Relaxed structures: Hf3Co6B3Si2Ge

Biaxial strain was applied to Hf3Co6B3Si2Ge in the (001) plane. Positive strain is tensile. Indices refer to the conventional cell of the ordered crystal (Fmm2). On the tetragonal axes of the simpler crystal in which Ge and Si aren't told apart, (001) is of the type {001}. The atoms and the rest of the lattice relaxed, so that the only stress is the imposed one.

Hf3Co6B3Si2Ge (Fmm2), relaxed in PBEsol (VASP):
{"group": "Fmm2", "cell": {"a": 5.056, "b": 15.171, "c": 9.014}, "sites": [["B", "4a", 0, 0, 0.2902], ["B", "8c", 0, 0.1674, 0.78], ["Co", "8b", 0.25, 0.25, 0.3974], ["Co", "16e", 0.2496, 0.0845, 0.3946], ["Ge", "4a", 0, 0, 0.0497], ["Hf", "4a", 0, 0, 0.6693], ["Hf", "8c", 0, 0.1689, 0.1684], ["Si", "8c", 0, 0.1664, 0.5438]]}

Hf3Co6B3Si2Ge (Fmm2), relaxed in LDA+SOC (our DFT code):
{"group": "Fmm2", "cell": {"a": 5.015, "b": 15.045, "c": 8.944}, "sites": [["B", "4a", 0, 0, 0.9573], ["B", "8c", 0, 0.1674, 0.447], ["Co", "8b", 0.25, 0.25, 0.0641], ["Co", "16e", 0.2497, 0.0845, 0.0614], ["Ge", "4a", 0, 0, 0.7163], ["Hf", "4a", 0, 0, 0.3356], ["Hf", "8c", 0, 0.1689, 0.8348], ["Si", "8c", 0, 0.1664, 0.2102]]}

Hf3Co6B3Si2Ge (Fmm2), relaxed in r2SCAN+rVV10+SOC (our DFT code):
{"group": "Fmm2", "cell": {"a": 5.066, "b": 15.203, "c": 9.016}, "sites": [["B", "4a", 0, 0, 0.2904], ["B", "8c", 0, 0.1673, 0.7803], ["Co", "8b", 0.25, 0.25, 0.3981], ["Co", "16e", 0.2493, 0.0845, 0.3951], ["Ge", "4a", 0, 0, 0.0487], ["Hf", "4a", 0, 0, 0.6688], ["Hf", "8c", 0, 0.1691, 0.1679], ["Si", "8c", 0, 0.1663, 0.5429]]}

Hf3Co6B3Si2Ge (Fmm2), -0.75% biaxial strain in the (001) plane, relaxed in r2SCAN (our DFT code):
{"group": "Fmm2", "cell": {"a": 5.041, "b": 15.128, "c": 9.099}, "sites": [["B", "4a", 0, 0, 0.7102], ["B", "8c", 0, 0.1673, 0.2201], ["Co", "8b", 0.25, 0.25, 0.102], ["Co", "16e", 0.2493, 0.0845, 0.605], ["Ge", "4a", 0, 0, 0.9515], ["Hf", "4a", 0, 0, 0.33], ["Hf", "8c", 0, 0.169, 0.8312], ["Si", "8c", 0, 0.1663, 0.4573]]}

Hf3Co6B3Si2Ge (Fmm2), -0.75% biaxial strain in the (001) plane, relaxed in PBEsol (VASP):
{"group": "Fmm2", "cell": {"a": 5.018, "b": 15.057, "c": 9.076}, "sites": [["B", "4a", 0, 0, 0.0442], ["B", "8c", 0, 0.1673, 0.554], ["Co", "8b", 0.25, 0.25, 0.4361], ["Co", "16e", 0.2496, 0.0845, 0.9388], ["Ge", "4a", 0, 0, 0.2837], ["Hf", "4a", 0, 0, 0.663], ["Hf", "8c", 0, 0.1688, 0.1641], ["Si", "8c", 0, 0.1663, 0.7894]]}

Hf3Co6B3Si2Ge (Fmm2), -0.75% biaxial strain in the (001) plane, relaxed in LDA+SOC (our DFT code):
{"group": "Fmm2", "cell": {"a": 4.977, "b": 14.932, "c": 9.005}, "sites": [["B", "4a", 0, 0, 0.2896], ["B", "8c", 0, 0.1673, 0.7796], ["Co", "8b", 0.25, 0.25, 0.3973], ["Co", "16e", 0.2497, 0.0845, 0.3946], ["Ge", "4a", 0, 0, 0.0496], ["Hf", "4a", 0, 0, 0.67], ["Hf", "8c", 0, 0.1688, 0.1689], ["Si", "8c", 0, 0.1664, 0.5436]]}

Hf3Co6B3Si2Ge (Fmm2), -0.75% biaxial strain in the (001) plane, relaxed in r2SCAN+rVV10+SOC (our DFT code):
{"group": "Fmm2", "cell": {"a": 5.028, "b": 15.089, "c": 9.076}, "sites": [["B", "4a", 0, 0, 0.2894], ["B", "8c", 0, 0.1673, 0.7797], ["Co", "8b", 0.25, 0.25, 0.398], ["Co", "16e", 0.2494, 0.0845, 0.395], ["Ge", "4a", 0, 0, 0.0487], ["Hf", "4a", 0, 0, 0.6698], ["Hf", "8c", 0, 0.169, 0.1686], ["Si", "8c", 0, 0.1663, 0.543]]}

Hf3Co6B3Si2Ge (Fmm2), -0.75% biaxial strain in the (001) plane, relaxed in HSE06 (our DFT code):
{"group": "Fmm2", "cell": {"a": 5.053, "b": 15.164, "c": 9.009}, "sites": [["B", "4a", 0, 0, 0.7076], ["B", "8c", 0, 0.1673, 0.2172], ["Co", "8b", 0.25, 0.25, 0.1021], ["Co", "16e", 0.2491, 0.0845, 0.6051], ["Ge", "4a", 0, 0, 0.9536], ["Hf", "4a", 0, 0, 0.3299], ["Hf", "8c", 0, 0.1689, 0.8313], ["Si", "8c", 0, 0.1664, 0.4601]]}

Hf3Co6B3Si2Ge (Fmm2), -1.5% biaxial strain in the (001) plane, relaxed in r2SCAN (our DFT code):
{"group": "Fmm2", "cell": {"a": 5.003, "b": 15.014, "c": 9.161}, "sites": [["B", "4a", 0, 0, 0.7111], ["B", "8c", 0, 0.1672, 0.2206], ["Co", "8b", 0.25, 0.25, 0.1021], ["Co", "16e", 0.2494, 0.0845, 0.6052], ["Ge", "4a", 0, 0, 0.9516], ["Hf", "4a", 0, 0, 0.329], ["Hf", "8c", 0, 0.1689, 0.8304], ["Si", "8c", 0, 0.1663, 0.4572]]}

Hf3Co6B3Si2Ge (Fmm2), -1.5% biaxial strain in the (001) plane, relaxed in PBEsol (VASP):
{"group": "Fmm2", "cell": {"a": 4.98, "b": 14.943, "c": 9.139}, "sites": [["B", "4a", 0, 0, 0.0452], ["B", "8c", 0, 0.1673, 0.5546], ["Co", "8b", 0.25, 0.25, 0.4361], ["Co", "16e", 0.2497, 0.0845, 0.9389], ["Ge", "4a", 0, 0, 0.2837], ["Hf", "4a", 0, 0, 0.6619], ["Hf", "8c", 0, 0.1687, 0.1632], ["Si", "8c", 0, 0.1663, 0.7893]]}

Hf3Co6B3Si2Ge (Fmm2), -1.5% biaxial strain in the (001) plane, relaxed in LDA+SOC (our DFT code):
{"group": "Fmm2", "cell": {"a": 4.94, "b": 14.819, "c": 9.068}, "sites": [["B", "4a", 0, 0, 0.7114], ["B", "8c", 0, 0.1673, 0.221], ["Co", "8b", 0.25, 0.25, 0.1028], ["Co", "16e", 0.2497, 0.0844, 0.6055], ["Ge", "4a", 0, 0, 0.9504], ["Hf", "4a", 0, 0, 0.329], ["Hf", "8c", 0, 0.1687, 0.8302], ["Si", "8c", 0, 0.1663, 0.4563]]}

Hf3Co6B3Si2Ge (Fmm2), -1.5% biaxial strain in the (001) plane, relaxed in r2SCAN+rVV10+SOC (our DFT code):
{"group": "Fmm2", "cell": {"a": 4.99, "b": 14.975, "c": 9.137}, "sites": [["B", "4a", 0, 0, 0.0448], ["B", "8c", 0, 0.1672, 0.5542], ["Co", "8b", 0.25, 0.25, 0.4354], ["Co", "16e", 0.2495, 0.0844, 0.9384], ["Ge", "4a", 0, 0, 0.2846], ["Hf", "4a", 0, 0, 0.6626], ["Hf", "8c", 0, 0.1689, 0.1639], ["Si", "8c", 0, 0.1663, 0.7902]]}

Hf3Co6B3Si2Ge (Fmm2), -1.5% biaxial strain in the (001) plane, relaxed in HSE06 (our DFT code):
{"group": "Fmm2", "cell": {"a": 5.015, "b": 15.049, "c": 9.07}, "sites": [["B", "4a", 0, 0, 0.9582], ["B", "8c", 0, 0.1672, 0.449], ["Co", "8b", 0.25, 0.25, 0.0644], ["Co", "16e", 0.2492, 0.0844, 0.0614], ["Ge", "4a", 0, 0, 0.713], ["Hf", "4a", 0, 0, 0.3376], ["Hf", "8c", 0, 0.1688, 0.8361], ["Si", "8c", 0, 0.1663, 0.2065]]}

Hf3Co6B3Si2Ge (Fmm2), -2.25% biaxial strain in the (001) plane, relaxed in r2SCAN (our DFT code):
{"group": "Fmm2", "cell": {"a": 4.965, "b": 14.899, "c": 9.225}, "sites": [["B", "4a", 0, 0, 0.2881], ["B", "8c", 0, 0.1672, 0.7789], ["Co", "8b", 0.25, 0.25, 0.3977], ["Co", "16e", 0.2495, 0.0844, 0.3947], ["Ge", "4a", 0, 0, 0.0484], ["Hf", "4a", 0, 0, 0.6719], ["Hf", "8c", 0, 0.1688, 0.1704], ["Si", "8c", 0, 0.1663, 0.5429]]}

Hf3Co6B3Si2Ge (Fmm2), -2.25% biaxial strain in the (001) plane, relaxed in PBEsol (VASP):
{"group": "Fmm2", "cell": {"a": 4.942, "b": 14.83, "c": 9.205}, "sites": [["B", "4a", 0, 0, 0.0461], ["B", "8c", 0, 0.1673, 0.5552], ["Co", "8b", 0.25, 0.25, 0.4363], ["Co", "16e", 0.2497, 0.0844, 0.9391], ["Ge", "4a", 0, 0, 0.2838], ["Hf", "4a", 0, 0, 0.6609], ["Hf", "8c", 0, 0.1686, 0.1624], ["Si", "8c", 0, 0.1663, 0.7892]]}

Hf3Co6B3Si2Ge (Fmm2), -2.25% biaxial strain in the (001) plane, relaxed in LDA+SOC (our DFT code):
{"group": "Fmm2", "cell": {"a": 4.902, "b": 14.707, "c": 9.132}, "sites": [["B", "4a", 0, 0, 0.2878], ["B", "8c", 0, 0.1673, 0.7785], ["Co", "8b", 0.25, 0.25, 0.3971], ["Co", "16e", 0.2498, 0.0844, 0.3943], ["Ge", "4a", 0, 0, 0.0495], ["Hf", "4a", 0, 0, 0.672], ["Hf", "8c", 0, 0.1686, 0.1706], ["Si", "8c", 0, 0.1663, 0.5438]]}

Hf3Co6B3Si2Ge (Fmm2), -2.25% biaxial strain in the (001) plane, relaxed in r2SCAN+rVV10+SOC (our DFT code):
{"group": "Fmm2", "cell": {"a": 4.952, "b": 14.861, "c": 9.2}, "sites": [["B", "4a", 0, 0, 0.0457], ["B", "8c", 0, 0.1672, 0.5547], ["Co", "8b", 0.25, 0.25, 0.4355], ["Co", "16e", 0.2495, 0.0844, 0.9386], ["Ge", "4a", 0, 0, 0.2847], ["Hf", "4a", 0, 0, 0.6616], ["Hf", "8c", 0, 0.1688, 0.1631], ["Si", "8c", 0, 0.1663, 0.7901]]}

Hf3Co6B3Si2Ge (Fmm2), -2.25% biaxial strain in the (001) plane, relaxed in HSE06 (our DFT code):
{"group": "Fmm2", "cell": {"a": 4.977, "b": 14.935, "c": 9.133}, "sites": [["B", "4a", 0, 0, 0.7093], ["B", "8c", 0, 0.1672, 0.218], ["Co", "8b", 0.25, 0.25, 0.1023], ["Co", "16e", 0.2493, 0.0844, 0.6054], ["Ge", "4a", 0, 0, 0.9537], ["Hf", "4a", 0, 0, 0.3281], ["Hf", "8c", 0, 0.1688, 0.8298], ["Si", "8c", 0, 0.1663, 0.4601]]}

Hf3Co6B3Si2Ge (Fmm2), -2.25% biaxial strain in the (001) plane, relaxed in HISS (our DFT code):
{"group": "Fmm2", "cell": {"a": 4.972, "b": 14.921, "c": 9.025}, "sites": [["B", "4a", 0, 0, 0.2921], ["B", "8c", 0, 0.1672, 0.7833], ["Co", "8b", 0.25, 0.25, 0.3978], ["Co", "16e", 0.2493, 0.0843, 0.3949], ["Ge", "4a", 0, 0, 0.0457], ["Hf", "4a", 0, 0, 0.671], ["Hf", "8c", 0, 0.1688, 0.1696], ["Si", "8c", 0, 0.1663, 0.5385]]}

Hf3Co6B3Si2Ge (Fmm2), -2.25% biaxial strain in the (001) plane, other dimensions held, relaxed in r2SCAN (our DFT code):
{"group": "Fmm2", "cell": {"a": 4.965, "b": 14.899, "c": 9.04}, "sites": [["B", "4a", 0, 0, 0.2883], ["B", "8c", 0, 0.1673, 0.7788], ["Co", "8b", 0.25, 0.25, 0.3981], ["Co", "16e", 0.2495, 0.0845, 0.3952], ["Ge", "4a", 0, 0, 0.0494], ["Hf", "4a", 0, 0, 0.6699], ["Hf", "8c", 0, 0.1689, 0.1687], ["Si", "8c", 0, 0.1663, 0.5436]]}

Hf3Co6B3Si2Ge (Fmm2), -2.25% biaxial strain in the (001) plane, other dimensions held, relaxed in PBEsol (VASP):
{"group": "Fmm2", "cell": {"a": 4.942, "b": 14.83, "c": 9.014}, "sites": [["B", "4a", 0, 0, 0.0456], ["B", "8c", 0, 0.1673, 0.5551], ["Co", "8b", 0.25, 0.25, 0.4358], ["Co", "16e", 0.2498, 0.0845, 0.9386], ["Ge", "4a", 0, 0, 0.2828], ["Hf", "4a", 0, 0, 0.6631], ["Hf", "8c", 0, 0.1687, 0.1642], ["Si", "8c", 0, 0.1663, 0.7886]]}

Hf3Co6B3Si2Ge (Fmm2), -2.25% biaxial strain in the (001) plane, other dimensions held, relaxed in LDA+SOC (our DFT code):
{"group": "Fmm2", "cell": {"a": 4.902, "b": 14.707, "c": 8.944}, "sites": [["B", "4a", 0, 0, 0.2882], ["B", "8c", 0, 0.1673, 0.7785], ["Co", "8b", 0.25, 0.25, 0.3976], ["Co", "16e", 0.2498, 0.0844, 0.3948], ["Ge", "4a", 0, 0, 0.0506], ["Hf", "4a", 0, 0, 0.6698], ["Hf", "8c", 0, 0.1687, 0.1689], ["Si", "8c", 0, 0.1663, 0.5445]]}

Hf3Co6B3Si2Ge (Fmm2), -2.25% biaxial strain in the (001) plane, other dimensions held, relaxed in r2SCAN+rVV10+SOC (our DFT code):
{"group": "Fmm2", "cell": {"a": 4.952, "b": 14.861, "c": 9.016}, "sites": [["B", "4a", 0, 0, 0.0453], ["B", "8c", 0, 0.1673, 0.5547], ["Co", "8b", 0.25, 0.25, 0.4351], ["Co", "16e", 0.2496, 0.0844, 0.9381], ["Ge", "4a", 0, 0, 0.2837], ["Hf", "4a", 0, 0, 0.6637], ["Hf", "8c", 0, 0.1688, 0.1648], ["Si", "8c", 0, 0.1663, 0.7894]]}

Hf3Co6B3Si2Ge (Fmm2), -2.25% biaxial strain in the (001) plane, other dimensions held, relaxed in HSE06 (our DFT code):
{"group": "Fmm2", "cell": {"a": 4.977, "b": 14.935, "c": 8.952}, "sites": [["B", "4a", 0, 0, 0.709], ["B", "8c", 0, 0.1673, 0.2185], ["Co", "8b", 0.25, 0.25, 0.1019], ["Co", "16e", 0.2493, 0.0844, 0.6049], ["Ge", "4a", 0, 0, 0.9526], ["Hf", "4a", 0, 0, 0.3301], ["Hf", "8c", 0, 0.1688, 0.8314], ["Si", "8c", 0, 0.1663, 0.4591]]}
